Relaxed structures: PbCdSe2O6

In PbCdSe2O6, every Se atom was replaced by S or Te. Each began in the structure of PbCdSe2O6, and the atoms and the lattice relaxed within its symmetry.

PbCdS2O6 (Pm), held on the lattice of PbCdSe2O6, relaxed in PBEsol (VASP):
{"group": "Pm", "cell": {"a": 4.296, "b": 5.519, "c": 6.468, "beta": 109.2}, "sites": [["Cd", "1a", 0.2848, 0, 0.6941], ["O", "1a", 0.403, 0, 0.0879], ["O", "1b", 0.5886, 0.5, 0.8884], ["O", "2c", 0.1653, 0.2155, 0.3364], ["O", "2c", 0.8678, 0.2768, 0.6793], ["Pb", "1b", 0.6443, 0.5, 0.292], ["S", "1a", 0.1044, 0, 0.1702], ["S", "1b", 0.9088, 0.5, 0.8358]]}
